Relaxed structures: La2Au3Zn6

One point defect at a time was put into La2Au3Zn6: Zn vacancy (8-fold site); Au-on-Zn antisite (8-fold site); Au-on-La antisite. The perfect cell has 33 atoms. Its lattice was held, and the atoms relaxed.

La2Au3Zn6 (P31m), relaxed in r2SCAN+D4:
{"group": "P31m", "cell": {"a": 7.67, "c": 4.279}, "sites": [["Au", "3c", 0, 0.6063, 0.5009], ["La", "2b", "1/3", "2/3", 0.0001], ["Zn", "3c", 0, 0.2621, 0.4989], ["Zn", "3c", 0, 0.8113, 0.0001]]}

A neutral Zn vacancy (8-fold site) in La2Au3Zn6 (P31m), 33-atom cell, relaxed in r2SCAN:
32
Lattice="3.8523 6.6723 -4.294 3.8523 -6.6723 -4.294 -7.7045 0 -4.294" pbc="T T T"
Au -1.463 -2.6 -10.728
Au 2.988 0 -10.682
Au -1.463 2.6 -10.728
Zn 1.011 -1.742 -10.63
Zn 1.011 1.742 -10.63
La -0.125 -4.542 -8.561
La -0.125 4.542 -8.561
Zn -0.74 -1.268 -8.528
Zn 1.431 0 -8.517
Zn -0.74 1.268 -8.528
Au 2.352 -4.077 -6.462
Zn 1.029 -1.808 -6.463
Au -4.766 0 -6.455
Au 3.057 0 -6.453
Zn 5.726 0 -6.481
Zn 1.029 1.808 -6.463
Au 2.352 4.077 -6.462
Au -1.561 -2.635 -6.42
Zn -2.098 0 -6.391
Au -1.561 2.635 -6.42
Zn 1.405 0 -4.363
Zn 3.311 -5.435 -4.316
La 0.058 -4.432 -4.302
La 3.853 -2.215 -4.32
Zn -0.775 -1.257 -4.33
Zn -0.775 1.257 -4.33
La 3.853 2.215 -4.32
La 0.058 4.432 -4.302
Zn 3.311 5.435 -4.316
Zn 1.017 -1.795 -2.253
Zn 1.017 1.795 -2.253
Zn -2.028 0 -2.147

A neutral Zn vacancy (8-fold site) in La2Au3Zn6 (P31m), 33-atom cell, relaxed in PBEsol:
32
Lattice="3.813 6.6043 -4.2518 3.813 -6.6043 -4.2518 -7.626 0 -4.2518" pbc="T T T"
Au -1.459 -2.601 -10.622
Au 2.996 0 -10.576
Au -1.459 2.601 -10.622
Zn 0.983 -1.675 -10.539
Zn 0.983 1.675 -10.539
La -0.12 -4.496 -8.478
La -0.12 4.496 -8.478
Zn -0.743 -1.264 -8.441
Zn 1.429 0 -8.433
Zn -0.743 1.264 -8.441
Au 2.315 -4.009 -6.4
Au -1.567 -2.644 -6.355
Zn 0.996 -1.763 -6.388
Au -4.694 0 -6.384
Au 3.053 0 -6.391
Zn 5.701 0 -6.413
Zn 0.996 1.763 -6.388
Au -1.567 2.644 -6.355
Au 2.315 4.009 -6.4
Zn -2.053 0 -6.34
Zn 3.287 -5.371 -4.276
La 0.066 -4.39 -4.255
La 3.81 -2.185 -4.277
Zn -0.775 -1.253 -4.291
Zn 1.402 0 -4.319
Zn -0.775 1.253 -4.291
La 3.81 2.185 -4.277
La 0.066 4.39 -4.255
Zn 3.287 5.371 -4.276
Zn 0.992 -1.748 -2.233
Zn 0.992 1.748 -2.233
Zn -1.973 0 -2.119

A neutral Zn vacancy (8-fold site) in La2Au3Zn6 (P31m), 33-atom cell, relaxed in r2SCAN+D4:
32
Lattice="3.8351 6.6425 -4.2787 3.8351 -6.6425 -4.2787 -7.6702 0 -4.2787" pbc="T T T"
Au -1.463 -2.6 -10.688
Au -1.463 2.6 -10.688
Zn 0.996 -1.711 -10.599
Au 2.991 0 -10.642
Zn 0.996 1.711 -10.599
La -0.126 -4.524 -8.531
Zn -0.74 -1.263 -8.494
Zn 1.428 0 -8.487
Zn -0.74 1.263 -8.494
La -0.126 4.524 -8.531
Zn 5.721 0 -6.46
Au 2.334 -4.048 -6.442
Au -1.563 -2.64 -6.396
Zn 1.015 -1.784 -6.437
Au -4.736 0 -6.43
Zn -2.075 0 -6.372
Au 3.057 0 -6.432
Zn 1.015 1.784 -6.437
Au -1.563 2.64 -6.396
Au 2.334 4.048 -6.442
Zn 3.308 -5.411 -4.302
La 0.062 -4.413 -4.284
La 3.833 -2.203 -4.305
Zn -0.775 -1.252 -4.317
Zn 1.399 0 -4.348
Zn -0.775 1.252 -4.317
La 3.833 2.203 -4.305
La 0.062 4.413 -4.284
Zn 3.308 5.411 -4.302
Zn 1.002 -1.771 -2.243
Zn 1.002 1.771 -2.243
Zn -1.997 0 -2.13

A neutral Au-on-Zn antisite (8-fold site) in La2Au3Zn6 (P31m), 33-atom cell, relaxed in r2SCAN:
33
Lattice="3.8523 6.6723 -4.294 3.8523 -6.6723 -4.294 -7.7045 0 -4.294" pbc="T T T"
Au -1.489 -2.635 -10.723
Au -1.489 2.635 -10.723
Au 3.086 0 -10.605
La 3.834 -2.259 -8.552
Zn -0.715 -1.268 -8.585
Zn -0.715 1.268 -8.585
La 3.834 2.259 -8.552
Zn 1.444 0 -8.54
Au -4.58 0 -6.576
Zn -2.823 -4.943 -6.434
Au 2.336 -4.08 -6.437
Au -1.522 -2.642 -6.448
Zn 1.011 -1.786 -6.441
Zn -1.962 0 -6.449
Au 3.024 0 -6.428
Zn 5.661 0 -6.393
Zn 1.011 1.786 -6.441
Au -1.522 2.642 -6.448
Au 2.336 4.08 -6.437
Zn -2.823 4.943 -6.434
Zn 3.03 -5.411 -4.277
La -3.879 -2.186 -4.301
La 3.863 -2.249 -4.321
Zn -0.738 -1.256 -4.309
Au -6.278 0 -4.314
Zn 1.439 0 -4.324
Zn -0.738 1.256 -4.309
La -3.879 2.186 -4.301
La 3.863 2.249 -4.321
Zn 3.03 5.411 -4.277
Zn 1.037 -1.729 -2.173
Zn -2.019 0 -2.189
Zn 1.037 1.729 -2.173

A neutral Au-on-Zn antisite (8-fold site) in La2Au3Zn6 (P31m), 33-atom cell, relaxed in PBEsol:
33
Lattice="3.813 6.6043 -4.2518 3.813 -6.6043 -4.2518 -7.626 0 -4.2518" pbc="T T T"
Au -1.489 -2.634 -10.619
Au -1.489 2.634 -10.619
Au 3.088 0 -10.505
La 3.794 -2.236 -8.467
Zn -0.713 -1.265 -8.502
Zn 1.441 0 -8.461
Zn -0.713 1.265 -8.502
La 3.794 2.236 -8.467
Au -4.507 0 -6.505
Zn -2.809 -4.921 -6.371
Au 2.292 -4.012 -6.373
Au -1.525 -2.637 -6.383
Zn 0.982 -1.738 -6.376
Zn -1.909 0 -6.389
Au 3.02 0 -6.368
Zn 0.982 1.738 -6.376
Au -1.525 2.637 -6.383
Au 2.292 4.012 -6.373
Zn -2.809 4.921 -6.371
Zn 5.634 0 -6.328
La -3.84 -2.163 -4.258
La 3.823 -2.227 -4.28
Zn -0.733 -1.254 -4.265
Au -6.197 0 -4.269
Zn 1.438 0 -4.279
Zn -0.733 1.254 -4.265
La -3.84 2.163 -4.258
La 3.823 2.227 -4.28
Zn 2.998 -5.347 -4.236
Zn 2.998 5.347 -4.236
Zn 1.009 -1.686 -2.15
Zn -1.957 0 -2.168
Zn 1.009 1.686 -2.15

A neutral Au-on-Zn antisite (8-fold site) in La2Au3Zn6 (P31m), 33-atom cell, relaxed in r2SCAN+D4:
33
Lattice="3.8351 6.6425 -4.2787 3.8351 -6.6425 -4.2787 -7.6702 0 -4.2787" pbc="T T T"
Au -1.488 -2.633 -10.686
Au -1.488 2.633 -10.686
Au 3.085 0 -10.569
Zn -0.713 -1.264 -8.554
Zn -0.713 1.264 -8.554
La 3.816 -2.25 -8.521
Zn 1.44 0 -8.509
La 3.816 2.25 -8.521
Au -4.546 0 -6.552
Zn -2.818 -4.935 -6.406
Au 2.317 -4.052 -6.415
Au -1.523 -2.639 -6.425
Zn 0.997 -1.764 -6.417
Zn -1.935 0 -6.424
Au 3.023 0 -6.406
Zn 5.652 0 -6.368
Zn 0.997 1.764 -6.417
Au -1.523 2.639 -6.425
Au 2.317 4.052 -6.415
Zn -2.818 4.935 -6.406
Zn 3.013 -5.386 -4.263
La -3.862 -2.176 -4.285
La 3.847 -2.241 -4.307
Zn -0.734 -1.252 -4.293
Au -6.248 0 -4.299
Zn 1.437 0 -4.31
Zn -0.734 1.252 -4.293
La -3.862 2.176 -4.285
La 3.847 2.241 -4.307
Zn 3.013 5.386 -4.263
Zn 1.025 -1.709 -2.17
Zn -1.992 0 -2.18
Zn 1.025 1.709 -2.17

A neutral Au-on-La antisite in La2Au3Zn6 (P31m), 33-atom cell, relaxed in r2SCAN:
{"group": "R3", "cell": {"a": 13.345, "c": 12.882}, "sites": [["Au", "3a", 0, 0, 0.0032], ["Au", "9b", 0.0659, 0.1916, 0.8379], ["Au", "9b", 0.0723, 0.1991, 0.165], ["Au", "9b", 0.0767, 0.2029, 0.4962], ["La", "3a", 0, 0, 0.3296], ["La", "3a", 0, 0, 0.6658], ["La", "9b", 0.0002, 0.3324, 0.0007], ["Zn", "9b", 0.0276, 0.8078, 0], ["Zn", "9b", 0.046, 0.7803, 0.3306], ["Zn", "9b", 0.0632, 0.7966, 0.6687], ["Zn", "9b", 0.1759, 0.7572, 0.4882], ["Zn", "9b", 0.1782, 0.7651, 0.8399], ["Zn", "9b", 0.1818, 0.7605, 0.1733]]}

A neutral Au-on-La antisite in La2Au3Zn6 (P31m), 33-atom cell, relaxed in PBEsol:
{"group": "R3", "cell": {"a": 13.209, "c": 12.755}, "sites": [["Au", "3a", 0, 0, 0.0041], ["Au", "9b", 0.0608, 0.1851, 0.84], ["Au", "9b", 0.0664, 0.1928, 0.1636], ["Au", "9b", 0.0743, 0.2016, 0.4963], ["La", "3a", 0, 0, 0.3312], ["La", "3a", 0, 0, 0.663], ["La", "9b", 0.0009, 0.3336, 0.3339], ["Zn", "9b", 0.0334, 0.8052, 0.0013], ["Zn", "9b", 0.0498, 0.783, 0.3293], ["Zn", "9b", 0.0645, 0.7988, 0.6692], ["Zn", "9b", 0.1707, 0.7544, 0.4898], ["Zn", "9b", 0.1726, 0.7649, 0.8408], ["Zn", "9b", 0.1776, 0.7609, 0.1694]]}

A neutral Au-on-La antisite in La2Au3Zn6 (P31m), 33-atom cell, relaxed in r2SCAN+D4:
{"group": "R3", "cell": {"a": 13.285, "c": 12.836}, "sites": [["Au", "3a", 0, 0, 0.0035], ["Au", "9b", 0.0641, 0.1897, 0.8385], ["Au", "9b", 0.0703, 0.1974, 0.1646], ["Au", "9b", 0.0756, 0.2025, 0.4962], ["La", "3a", 0, 0, 0.33], ["La", "3a", 0, 0, 0.665], ["La", "9b", 0.0001, 0.333, 0.0007], ["Zn", "9b", 0.0296, 0.8069, 0.0004], ["Zn", "9b", 0.0467, 0.7807, 0.3303], ["Zn", "9b", 0.0636, 0.7971, 0.6688], ["Zn", "9b", 0.1737, 0.756, 0.4888], ["Zn", "9b", 0.176, 0.7647, 0.84], ["Zn", "9b", 0.18, 0.7602, 0.1723]]}
